Relaxed structures: La2Ag3AlSn4

In La2Ag3AlSn4, every Ag atom was replaced by Li, Cu or Au. Each began in the structure of La2Ag3AlSn4, and the atoms and the lattice relaxed within its symmetry.

La2Ag3AlSn4 (P-4m2), unstable to distortion according to a learned potential, relaxed in LDA (GPAW):
{"group": "P-4m2", "cell": {"a": 4.506, "c": 11.37}, "sites": [["Ag", "1a", 0, 0, 0], ["Ag", "2g", 0, 0.5, 0.6371], ["Al", "1b", 0.5, 0.5, 0], ["La", "2g", 0, 0.5, 0.248], ["Sn", "1c", 0.5, 0.5, 0.5], ["Sn", "1d", 0, 0, 0.5], ["Sn", "2g", 0, 0.5, 0.864]]}

La2Ag3AlSn4 (P-4m2), unstable to distortion according to a learned potential, relaxed in r2SCAN (GPAW):
{"group": "P-4m2", "cell": {"a": 4.596, "c": 11.657}, "sites": [["Ag", "1a", 0, 0, 0], ["Ag", "2g", 0, 0.5, 0.6376], ["Al", "1b", 0.5, 0.5, 0], ["La", "2g", 0, 0.5, 0.2497], ["Sn", "1c", 0.5, 0.5, 0.5], ["Sn", "1d", 0, 0, 0.5], ["Sn", "2g", 0, 0.5, 0.8639]]}

La2Li3AlSn4 (P-4m2), relaxed in LDA (GPAW):
{"group": "P-4m2", "cell": {"a": 4.415, "c": 11.22}, "sites": [["Al", "1b", 0.5, 0.5, 0], ["La", "2g", 0, 0.5, 0.2571], ["Li", "1a", 0, 0, 0], ["Li", "2g", 0, 0.5, 0.6313], ["Sn", "1c", 0.5, 0.5, 0.5], ["Sn", "1d", 0, 0, 0.5], ["Sn", "2g", 0, 0.5, 0.8559]]}

La2Cu3AlSn4 (P-4m2), unstable to distortion according to a learned potential, relaxed in LDA (GPAW):
{"group": "P-4m2", "cell": {"a": 4.394, "c": 10.78}, "sites": [["Al", "1b", 0.5, 0.5, 0], ["Cu", "1a", 0, 0, 0], ["Cu", "2g", 0, 0.5, 0.6299], ["La", "2g", 0, 0.5, 0.2521], ["Sn", "1c", 0.5, 0.5, 0.5], ["Sn", "1d", 0, 0, 0.5], ["Sn", "2g", 0, 0.5, 0.8595]]}

La2Cu3AlSn4 (P-4m2), unstable to distortion according to a learned potential, relaxed in r2SCAN (GPAW):
{"group": "P-4m2", "cell": {"a": 4.478, "c": 11.044}, "sites": [["Al", "1b", 0.5, 0.5, 0], ["Cu", "1a", 0, 0, 0], ["Cu", "2g", 0, 0.5, 0.6306], ["La", "2g", 0, 0.5, 0.2529], ["Sn", "1c", 0.5, 0.5, 0.5], ["Sn", "1d", 0, 0, 0.5], ["Sn", "2g", 0, 0.5, 0.8599]]}

La2Au3AlSn4 (P-4m2), unstable to distortion according to a learned potential, relaxed in LDA (GPAW):
{"group": "P-4m2", "cell": {"a": 4.542, "c": 11.242}, "sites": [["Al", "1b", 0.5, 0.5, 0], ["Au", "1a", 0, 0, 0], ["Au", "2g", 0, 0.5, 0.6375], ["La", "2g", 0, 0.5, 0.2441], ["Sn", "1c", 0.5, 0.5, 0.5], ["Sn", "1d", 0, 0, 0.5], ["Sn", "2g", 0, 0.5, 0.8673]]}

La2Au3AlSn4 (P-4m2), unstable to distortion according to a learned potential, relaxed in r2SCAN (GPAW):
{"group": "P-4m2", "cell": {"a": 4.626, "c": 11.442}, "sites": [["Al", "1b", 0.5, 0.5, 0], ["Au", "1a", 0, 0, 0], ["Au", "2g", 0, 0.5, 0.6381], ["La", "2g", 0, 0.5, 0.2439], ["Sn", "1c", 0.5, 0.5, 0.5], ["Sn", "1d", 0, 0, 0.5], ["Sn", "2g", 0, 0.5, 0.8679]]}

La2Li3AlSn4 (P-4m2), held on the lattice of La2Ag3AlSn4, relaxed in PBEsol (VASP):
{"group": "P-4m2", "cell": {"a": 4.546, "c": 11.528}, "sites": [["Al", "1b", 0.5, 0.5, 0], ["La", "2g", 0, 0.5, 0.2578], ["Li", "1a", 0, 0, 0], ["Li", "2g", 0, 0.5, 0.6309], ["Sn", "1c", 0.5, 0.5, 0.5], ["Sn", "1d", 0, 0, 0.5], ["Sn", "2g", 0, 0.5, 0.8558]]}

La2Li3AlSn4 (P-4m2), held on the lattice of La2Ag3AlSn4, relaxed in LDA (GPAW):
{"group": "P-4m2", "cell": {"a": 4.507, "c": 11.368}, "sites": [["Al", "1b", 0.5, 0.5, 0], ["La", "2g", 0, 0.5, 0.2578], ["Li", "1a", 0, 0, 0], ["Li", "2g", 0, 0.5, 0.6305], ["Sn", "1c", 0.5, 0.5, 0.5], ["Sn", "1d", 0, 0, 0.5], ["Sn", "2g", 0, 0.5, 0.856]]}

La2Li3AlSn4 (P-4m2), held on the lattice of La2Ag3AlSn4, relaxed in r2SCAN (GPAW):
{"group": "P-4m2", "cell": {"a": 4.597, "c": 11.654}, "sites": [["Al", "1b", 0.5, 0.5, 0], ["La", "2g", 0, 0.5, 0.2594], ["Li", "1a", 0, 0, 0], ["Li", "2g", 0, 0.5, 0.631], ["Sn", "1c", 0.5, 0.5, 0.5], ["Sn", "1d", 0, 0, 0.5], ["Sn", "2g", 0, 0.5, 0.857]]}
